Relaxed structures: Ga2PAs

Biaxial strain was applied to Ga2PAs in the (10-10) plane. Positive strain is tensile. The atoms and the rest of the lattice relaxed, so that the only stress is the imposed one.

Ga2PAs (P3m1), -1% biaxial strain in the (10-10) plane, relaxed in PBEsol (VASP):
{"group": "Cm", "cell": {"a": 6.81, "b": 3.87, "c": 6.381, "beta": 90.01}, "sites": [["As", "2a", 0.1646, 0.5, 0.3735], ["Ga", "2a", 0.167, 0.5, 0.9918], ["Ga", "2a", 0.3331, 0, 0.5075], ["P", "2a", 0.3352, 0, 0.8753]]}

Ga2PAs (P3m1), -2% biaxial strain in the (10-10) plane, relaxed in PBEsol (VASP):
{"group": "Cm", "cell": {"a": 6.851, "b": 3.831, "c": 6.317, "beta": 90.02}, "sites": [["As", "2a", 0.162, 0.5, 0.374], ["Ga", "2a", 0.1679, 0.5, 0.9911], ["Ga", "2a", 0.3324, 0, 0.5069], ["P", "2a", 0.3377, 0, 0.876]]}

Ga2PAs (P3m1), -3% biaxial strain in the (10-10) plane, relaxed in PBEsol (VASP):
{"group": "Cm", "cell": {"a": 6.894, "b": 3.792, "c": 6.252, "beta": 90.03}, "sites": [["As", "2a", 0.1594, 0.5, 0.3745], ["Ga", "2a", 0.1687, 0.5, 0.9904], ["Ga", "2a", 0.3318, 0, 0.5063], ["P", "2a", 0.3401, 0, 0.8768]]}

Ga2PAs (P3m1), -3% biaxial strain in the (10-10) plane, other dimensions held, relaxed in PBEsol (VASP):
{"group": "Cm", "cell": {"a": 6.77, "b": 3.792, "c": 6.252, "beta": 90.0}, "sites": [["As", "2a", 0.162, 0.5, 0.3736], ["Ga", "2a", 0.1679, 0.5, 0.991], ["Ga", "2a", 0.3324, 0, 0.5072], ["P", "2a", 0.3378, 0, 0.8762]]}
